Relaxed structures: Mg2In3

Films of Mg2In3 were cut with (0001) or (10-11) faces. Each has the bulk's composition, and bare surfaces. Indices refer to the conventional cell of the ordered crystal (R-3m). On the cubic axes of the simpler crystal in which Mg and In aren't told apart, (0001) is of the type {111} and (10-11) is of the type {733}. The in-plane lattice was held at the bulk's, and all atoms relaxed.

Mg2In3 (R-3m), relaxed in r2SCAN+rVV10:
{"group": "R-3m", "cell": {"a": 3.386, "c": 35.507}, "sites": [["In", "3a", 0, 0, 0], ["In", "6c", 0, 0, 0.2006], ["Mg", "6c", 0, 0, 0.3996]]}

The (0001) surface of Mg2In3 (R-3m), 12.2 Å film, relaxed in r2SCAN:
5
Lattice="3.4056 0 0 -1.7028 2.9493 0 0 0 22.6718" pbc="T T F"
In 0 0 6.434
Mg 0 1.966 8.918
In 1.703 0.983 11.336
Mg 0 0 13.754
In 0 1.966 16.238

The (0001) surface of Mg2In3 (R-3m), 12.2 Å film, relaxed in PBEsol:
5
Lattice="3.3653 0 0 -1.6826 2.9144 0 0 0 22.6718" pbc="T T F"
In 0 0 6.428
Mg 0 1.943 8.912
In 1.683 0.971 11.336
Mg 0 0 13.76
In 0 1.943 16.244

The (0001) surface of Mg2In3 (R-3m), 12.2 Å film, relaxed in r2SCAN+rVV10:
5
Lattice="3.3854 0 0 -1.6927 2.9319 0 0 0 22.6718" pbc="T T F"
In 0 0 6.448
Mg 0 1.955 8.924
In 1.693 0.977 11.336
Mg 0 0 13.748
In 0 1.955 16.224

The (10-11) surface of Mg2In3 (R-3m), 11.5 Å film, relaxed in r2SCAN:
20
Lattice="12.0298 -0.0826 0 -0.4589 3.3745 0 0 0 23.9166" pbc="T T F"
Mg 9.294 2.982 6.773
In 4.581 0.623 7.011
In 11.751 1.598 7.587
In 6.67 2.626 7.98
Mg 2.102 0.286 8.647
Mg 9.073 1.234 9.42
In 4.079 2.273 9.91
In 11.105 3.228 10.381
In 6.647 0.904 11.069
Mg 1.53 1.926 11.594
Mg 8.721 2.904 12.322
In 4.062 0.552 12.848
In 11.176 1.52 13.535
In 6.171 2.558 14.007
Mg 1.636 0.223 14.497
Mg 8.608 1.171 15.269
In 3.58 2.205 15.937
In 10.529 3.15 16.329
In 6.128 0.833 16.905
Mg 0.956 1.848 17.144

The (10-11) surface of Mg2In3 (R-3m), 11.5 Å film, relaxed in PBEsol:
20
Lattice="12.1228 -0.0497 0 -0.4534 3.3346 0 0 0 23.9166" pbc="T T F"
Mg 9.329 2.967 6.768
In 4.605 0.626 7.069
In 11.795 1.604 7.669
In 6.721 2.612 8.044
Mg 2.099 0.285 8.681
Mg 9.15 1.244 9.449
In 4.099 2.256 9.943
In 11.199 3.221 10.443
In 6.692 0.91 11.051
Mg 1.567 1.911 11.598
Mg 8.776 2.891 12.318
In 4.104 0.558 12.865
In 11.266 1.532 13.474
In 6.243 2.547 13.974
Mg 1.646 0.224 14.468
Mg 8.697 1.183 15.236
In 3.622 2.191 15.873
In 10.671 3.149 16.248
In 6.191 0.842 16.847
Mg 1.014 1.836 17.149

The (10-11) surface of Mg2In3 (R-3m), 11.5 Å film, relaxed in r2SCAN+rVV10:
20
Lattice="11.997 -0.0769 0 -0.4562 3.3545 0 0 0 23.9166" pbc="T T F"
Mg 9.249 2.966 6.771
In 4.561 0.62 7.029
In 11.7 1.591 7.623
In 6.646 2.612 8.017
Mg 2.09 0.284 8.661
Mg 9.049 1.23 9.43
In 4.066 2.261 9.92
In 11.077 3.215 10.406
In 6.626 0.901 11.071
Mg 1.535 1.917 11.598
Mg 8.69 2.89 12.319
In 4.055 0.551 12.846
In 11.145 1.515 13.51
In 6.158 2.546 13.997
Mg 1.632 0.222 14.487
Mg 8.591 1.168 15.256
In 3.579 2.195 15.899
In 10.521 3.139 16.294
In 6.12 0.832 16.888
Mg 0.976 1.841 17.146
